Relaxed structures: SrAgIn2

One point defect at a time was put into SrAgIn2: In-on-Sr antisite; Ag vacancy; In-on-Ag antisite. The perfect cell has 32 atoms. Its lattice was held, and the atoms relaxed.

A neutral In-on-Sr antisite in SrAgIn2 (Cmcm), 32-atom cell, relaxed in r2SCAN:
{"group": "Fmm2", "cell": {"a": 9.633, "b": 15.324, "c": 22.544}, "sites": [["Ag", "4a", 0, 0, 0.2309], ["Ag", "4a", 0, 0, 0.7221], ["Ag", "8b", 0.25, 0.25, 0.2701], ["Ag", "8c", 0, 0.2444, 0.0184], ["Ag", "8d", 0.2456, 0, 0.4813], ["In", "4a", 0, 0, 0.5912], ["In", "8c", 0, 0.096, 0.9425], ["In", "8c", 0, 0.0979, 0.4462], ["In", "8c", 0, 0.1513, 0.804], ["In", "8c", 0, 0.1535, 0.3063], ["In", "16e", 0.2399, 0.15, 0.5584], ["In", "16e", 0.245, 0.0983, 0.1936], ["Sr", "4a", 0, 0, 0.0858], ["Sr", "8b", 0.25, 0.25, 0.4144], ["Sr", "8c", 0, 0.2458, 0.6613], ["Sr", "8d", 0.2495, 0, 0.8364]]}

A neutral In-on-Sr antisite in SrAgIn2 (Cmcm), 32-atom cell, relaxed in PBEsol:
{"group": "Fmm2", "cell": {"a": 9.507, "b": 15.188, "c": 22.237}, "sites": [["Ag", "4a", 0, 0, 0.2309], ["Ag", "4a", 0, 0, 0.7221], ["Ag", "8b", 0.25, 0.25, 0.2702], ["Ag", "8c", 0, 0.2444, 0.0187], ["Ag", "8d", 0.2458, 0, 0.4813], ["In", "4a", 0, 0, 0.5907], ["In", "8c", 0, 0.0964, 0.9423], ["In", "8c", 0, 0.0986, 0.4462], ["In", "8c", 0, 0.1505, 0.8041], ["In", "8c", 0, 0.1529, 0.3066], ["In", "16e", 0.2401, 0.1498, 0.5583], ["In", "16e", 0.2453, 0.0988, 0.1935], ["Sr", "4a", 0, 0, 0.0858], ["Sr", "8b", 0.25, 0.25, 0.4142], ["Sr", "8c", 0, 0.2461, 0.6615], ["Sr", "8d", 0.2495, 0, 0.8365]]}

A neutral Ag vacancy in SrAgIn2 (Cmcm), 32-atom cell, relaxed in r2SCAN:
{"group": "Fmm2", "cell": {"a": 9.633, "b": 15.324, "c": 22.544}, "sites": [["Ag", "4a", 0, 0, 0.7316], ["Ag", "8b", 0.25, 0.25, 0.2695], ["Ag", "8c", 0, 0.2477, 0.5189], ["Ag", "8d", 0.2486, 0, 0.9807], ["In", "8c", 0, 0.0971, 0.4418], ["In", "8c", 0, 0.0973, 0.9449], ["In", "8c", 0, 0.1518, 0.3005], ["In", "8c", 0, 0.1522, 0.8067], ["In", "16e", 0.2469, 0.0965, 0.1949], ["In", "16e", 0.2474, 0.152, 0.0574], ["Sr", "4a", 0, 0, 0.0951], ["Sr", "4a", 0, 0, 0.5866], ["Sr", "8b", 0.25, 0.25, 0.4134], ["Sr", "8c", 0, 0.2468, 0.6621], ["Sr", "8d", 0.2455, 0, 0.3354]]}

A neutral Ag vacancy in SrAgIn2 (Cmcm), 32-atom cell, relaxed in PBEsol:
{"group": "Fmm2", "cell": {"a": 9.507, "b": 15.188, "c": 22.237}, "sites": [["Ag", "4a", 0, 0, 0.7316], ["Ag", "8b", 0.25, 0.25, 0.2695], ["Ag", "8c", 0, 0.2475, 0.5189], ["Ag", "8d", 0.2489, 0, 0.9807], ["In", "8c", 0, 0.0975, 0.4415], ["In", "8c", 0, 0.0979, 0.9449], ["In", "8c", 0, 0.15, 0.3001], ["In", "8c", 0, 0.1523, 0.8069], ["In", "16e", 0.246, 0.097, 0.195], ["In", "16e", 0.2473, 0.1515, 0.0574], ["Sr", "4a", 0, 0, 0.095], ["Sr", "4a", 0, 0, 0.5867], ["Sr", "8b", 0.25, 0.25, 0.4132], ["Sr", "8c", 0, 0.2462, 0.662], ["Sr", "8d", 0.2468, 0, 0.3358]]}

A neutral In-on-Ag antisite in SrAgIn2 (Cmcm), 32-atom cell, relaxed in r2SCAN:
{"group": "Fmm2", "cell": {"a": 9.633, "b": 15.324, "c": 22.544}, "sites": [["Ag", "4a", 0, 0, 0.7295], ["Ag", "8b", 0.25, 0.25, 0.2712], ["Ag", "8c", 0, 0.249, 0.0205], ["Ag", "8d", 0.2495, 0, 0.9792], ["In", "4a", 0, 0, 0.2294], ["In", "8c", 0, 0.0974, 0.9411], ["In", "8c", 0, 0.0974, 0.4437], ["In", "8c", 0, 0.1516, 0.807], ["In", "8c", 0, 0.1561, 0.3129], ["In", "16e", 0.2381, 0.0999, 0.691], ["In", "16e", 0.2491, 0.1527, 0.5568], ["Sr", "4a", 0, 0, 0.0811], ["Sr", "4a", 0, 0, 0.5842], ["Sr", "8b", 0.25, 0.25, 0.4151], ["Sr", "8c", 0, 0.2434, 0.1651], ["Sr", "8d", 0.2492, 0, 0.8363]]}

A neutral In-on-Ag antisite in SrAgIn2 (Cmcm), 32-atom cell, relaxed in PBEsol:
{"group": "Fmm2", "cell": {"a": 9.507, "b": 15.188, "c": 22.237}, "sites": [["Ag", "4a", 0, 0, 0.7298], ["Ag", "8b", 0.25, 0.25, 0.2711], ["Ag", "8c", 0, 0.249, 0.0204], ["Ag", "8d", 0.2496, 0, 0.9793], ["In", "4a", 0, 0, 0.2291], ["In", "8c", 0, 0.098, 0.9413], ["In", "8c", 0, 0.098, 0.4439], ["In", "8c", 0, 0.151, 0.8071], ["In", "8c", 0, 0.1559, 0.3127], ["In", "16e", 0.2376, 0.1005, 0.6911], ["In", "16e", 0.249, 0.1521, 0.5567], ["Sr", "4a", 0, 0, 0.0814], ["Sr", "4a", 0, 0, 0.5846], ["Sr", "8b", 0.25, 0.25, 0.4149], ["Sr", "8c", 0, 0.243, 0.1648], ["Sr", "8d", 0.2497, 0, 0.8364]]}
